Relaxed structures: LiCo7O8

In LiCo7O8, every Li atom was replaced by Cu or Ag. Each began in the structure of LiCo7O8, and the atoms and the lattice relaxed within its symmetry.

CuCo7O8 (R-3m), held on the lattice of LiCo7O8, spin-polarized, relaxed in PBE (Quantum ESPRESSO) (doubtful):
{"group": "R-3m", "cell": {"a": 5.862, "c": 14.835}, "sites": [["Co", "3a", 0, 0, 0], ["Co", "9d", 0, 0.5, 0.5], ["Co", "9e", 0, 0.5, 0], ["Cu", "3b", 0, 0, 0.5], ["O", "6c", 0, 0, 0.2485], ["O", "18h", 0.0215, 0.5108, 0.7437]]}
